Relaxed structures: Co3AlSi5

Films of Co3AlSi5 were cut with (100) or (110) faces. Each has the bulk's composition, and bare surfaces. Indices refer to the conventional cell of the ordered crystal (C2/c). The in-plane lattice was held at the bulk's, and all atoms relaxed.

Co3AlSi5 (C2/c), relaxed in PBEsol:
{"group": "C2/c", "cell": {"a": 12.002, "b": 5.352, "c": 7.583, "beta": 108.62}, "sites": [["Al", "4e", 0, 0.2564, 0.75], ["Co", "4a", 0, 0, 0], ["Co", "8f", 0.1712, 0.492, 0.3364], ["Si", "4e", 0, 0.2489, 0.25], ["Si", "8f", 0.1652, 0.2536, 0.5842], ["Si", "8f", 0.1669, 0.2499, 0.083]]}

The (100) surface of Co3AlSi5 (C2/c), 11.4 Å film, relaxed in r2SCAN:
36
Lattice="5.3566 0 0 0 7.5929 0 0 0 22.5818" pbc="T T F"
Co 0.05 3.779 6.493
Co 5.306 7.576 6.493
Si 1.298 1.897 6.664
Si 4.063 1.867 6.664
Si 1.293 5.663 6.664
Si 4.059 5.693 6.664
Si 1.342 3.777 8.44
Al 4.06 3.784 8.429
Al 1.297 7.581 8.429
Si 4.015 7.573 8.44
Co 2.683 1.883 8.461
Co 2.673 5.679 8.461
Si 4.056 1.896 10.335
Si 1.301 5.692 10.335
Si 1.324 1.863 10.358
Co 0.048 3.778 10.394
Si 4.033 5.659 10.358
Co 5.308 7.575 10.394
Co 2.727 1.853 12.187
Si 1.378 3.735 12.247
Si 4.002 3.768 12.224
Co 2.63 5.649 12.187
Si 3.979 7.532 12.247
Si 1.355 7.564 12.224
Si 4.02 1.854 14.142
Co 0.005 3.748 14.12
Si 1.336 5.65 14.142
Co 5.351 7.544 14.12
Al 1.382 1.847 14.153
Al 3.975 5.643 14.153
Si 3.976 3.734 15.918
Si 1.385 3.764 15.918
Si 1.381 7.53 15.918
Si 3.972 7.56 15.918
Co 2.728 1.851 16.089
Co 2.628 5.648 16.089

The (100) surface of Co3AlSi5 (C2/c), 11.4 Å film, relaxed in PBEsol:
36
Lattice="5.3524 0 0 0 7.5829 0 0 0 22.5818" pbc="T T F"
Co 0.049 3.773 6.496
Co 5.303 7.565 6.496
Si 1.302 1.889 6.657
Si 4.056 1.868 6.658
Si 1.297 5.659 6.658
Si 4.051 5.68 6.657
Si 1.341 3.77 8.44
Al 4.059 3.779 8.434
Al 1.294 7.57 8.434
Si 4.011 7.561 8.44
Co 2.682 1.879 8.468
Co 2.671 5.671 8.468
Si 4.053 1.893 10.334
Si 1.3 5.684 10.334
Si 1.324 1.859 10.358
Co 0.05 3.772 10.397
Si 4.028 5.65 10.358
Co 5.302 7.564 10.397
Co 2.727 1.851 12.184
Si 1.377 3.731 12.248
Si 4 3.764 12.224
Co 2.626 5.642 12.184
Si 3.976 7.522 12.248
Si 1.352 7.556 12.224
Al 1.383 1.844 14.148
Si 4.017 1.853 14.141
Co 0.005 3.744 14.114
Si 1.335 5.645 14.141
Al 3.97 5.636 14.148
Co 5.347 7.535 14.114
Si 3.978 3.735 15.925
Si 1.38 3.756 15.924
Si 1.374 7.526 15.925
Si 3.973 7.547 15.924
Co 2.725 1.85 16.086
Co 2.627 5.641 16.086

The (110) surface of Co3AlSi5 (C2/c), 9.7 Å film, relaxed in r2SCAN:
36
Lattice="7.5929 -0.0011 0 -1.9205 6.2879 0 0 0 21.8995" pbc="T T F"
Si 5.446 2.838 6.707
Si 2.123 2.901 6.679
Co 5.634 0.619 6.939
Co 1.91 0.7 6.933
Al -0.026 4.57 7.267
Si 3.782 4.641 7.329
Si -0.007 0.058 7.996
Si 3.761 0.063 8.089
Co 5.684 4.049 8.547
Co 1.864 4.067 8.554
Si 1.892 1.739 8.941
Si 5.666 1.716 8.934
Si -0.024 3.457 9.726
Al 3.778 3.46 9.776
Co -0.017 1.121 10.048
Co 3.781 1.114 10.137
Si 1.87 5.17 10.583
Si 5.669 5.179 10.56
Si 1.883 0.565 11.317
Si 5.677 0.555 11.339
Co -0.028 4.621 11.762
Co 3.77 4.614 11.851
Al -0.025 2.275 12.124
Si 3.777 2.278 12.174
Si 1.861 3.996 12.958
Si 5.68 4.018 12.966
Co 1.889 1.668 13.345
Co 5.661 1.685 13.353
Si -0.008 5.672 13.811
Si 3.76 5.677 13.903
Si -0.029 1.094 14.57
Al 3.779 1.165 14.633
Co 1.843 5.035 14.967
Co 5.712 5.115 14.961
Si 1.63 2.834 15.22
Si 5.9 2.896 15.193

The (110) surface of Co3AlSi5 (C2/c), 9.7 Å film, relaxed in PBEsol:
36
Lattice="7.5829 0.0003 0 -1.9168 6.2851 0 0 0 21.8995" pbc="T T F"
Si 5.384 2.833 6.702
Si 2.176 2.878 6.674
Co 1.915 0.691 6.946
Co 5.62 0.628 6.958
Al -0.028 4.558 7.247
Si 3.777 4.662 7.342
Si -0.004 0.064 7.996
Si 3.754 0.063 8.099
Co 1.86 4.059 8.546
Co 5.678 4.051 8.548
Si 1.889 1.738 8.95
Si 5.659 1.724 8.944
Si -0.024 3.452 9.723
Al 3.773 3.454 9.776
Co -0.017 1.121 10.054
Co 3.775 1.112 10.147
Si 1.87 5.164 10.573
Si 5.661 5.179 10.556
Si 1.879 0.569 11.326
Si 5.671 0.555 11.344
Co -0.026 4.621 11.753
Co 3.766 4.613 11.846
Al -0.024 2.279 12.124
Si 3.773 2.281 12.176
Si 1.86 3.995 12.95
Si 5.673 4.01 12.955
Co 1.889 1.674 13.354
Co 5.654 1.683 13.351
Si -0.005 5.671 13.801
Si 3.753 5.67 13.903
Si -0.028 1.071 14.557
Al 3.777 1.176 14.653
Co 5.712 5.106 14.942
Co 1.834 5.043 14.954
Si 1.573 2.856 15.226
Si 5.948 2.901 15.197
